Computed properties of Ge3SeTe2 (P3m1)

The starting structure is that of GeTe (R3m), with 1/3 of the Te replaced by Se in one ordered arrangement.

Method
The geometry is from r2SCAN+rVV10 (VASP, 500 eV cutoff) under symmetry constraints. Single-point runs followed with the hybrid HSE06 (VASP). Values from rev-vdW-DF2 (VASP) follow a separate relaxation.

Computing times, on virtual CPUs of a shared AMD EPYC server
Method | k-points | One run
r2SCAN+rVV10 (VASP) | 11×11×4 | 4.7 min on 1 CPU
rev-vdW-DF2 (VASP) | 11×11×4 | 1.8 min on 1 CPU
r2SCAN (VASP) | 11×11×4 | 5.8 min on 1 CPU
HSE06 (VASP) | 6×6×2 | 9.6 min on 16 CPUs
DD-r2SCANH (VASP) | 6×6×2 | 3.5 min on 16 CPUs
G0W0@HSE06 (VASP) | 4×4×2 | 16 min on 16 CPUs
evGW0@r2SCAN (VASP) | 4×4×2 | 7.7 min on 16 CPUs
One run is the wall time to compute the 6-atom cell from scratch, at fixed geometry with those k-points, plus any analysis of its bands, orbitals and charges, which differs between methods. One run of DD-r2SCANH (VASP) leaves out the run for its permittivity.

Spin-orbit coupling is left out of the properties listed below, though the crystal holds Te.

Structure
The crystal is trigonal (P3m1). Its primitive cell in extended XYZ format, in Å:
6
Lattice="4.0932 0 0 -2.0466 3.5448 0 0 0 10.6059" pbc="T T T"
Ge 0 0 0.072
Ge 2.047 1.182 3.723
Ge 0 2.363 7
Se 0 0 4.975
Te 2.047 1.182 8.503
Te 0 2.363 1.573

Properties
Property | Method and value
Band gap (eV) | r2SCAN+rVV10 gives 0.57, rev-vdW-DF2 gives 0.57, HSE06 gives 0.75
Formation energy (eV/atom) | r2SCAN+rVV10 gives −0.081, rev-vdW-DF2 gives −0.147
Volume per atom (Å³) | r2SCAN+rVV10 gives 25.65, rev-vdW-DF2 gives 25.97
Bulk modulus (GPa) | r2SCAN+rVV10 gives 38, rev-vdW-DF2 gives 38
Harmonic-mean electron mass (m_e) | r2SCAN+rVV10 gives 0.217, rev-vdW-DF2 gives 0.302
Harmonic-mean hole mass (m_e) | r2SCAN+rVV10 gives 0.21, rev-vdW-DF2 gives 0.20

In r2SCAN+rVV10 the gap is indirect; the valence edge is mainly Te p and Ge s; the conduction edge is mainly Ge p. The self-consistent evGW0@r2SCAN in the program VASP gives a band gap of 0.59 eV.

Stability
The polar vibrations of monochalcogenides of Ge, Sn or Pb are sensitive to the pseudopotential, the basis and, with a narrow gap or none, the k-mesh. Under one functional, two programs can differ on them by tens of cm⁻¹, and even on whether the cell is stable, so a difference between methods needn't come from the functional. At 0 K, rev-vdW-DF2 finds no imaginary vibration at the zone centre.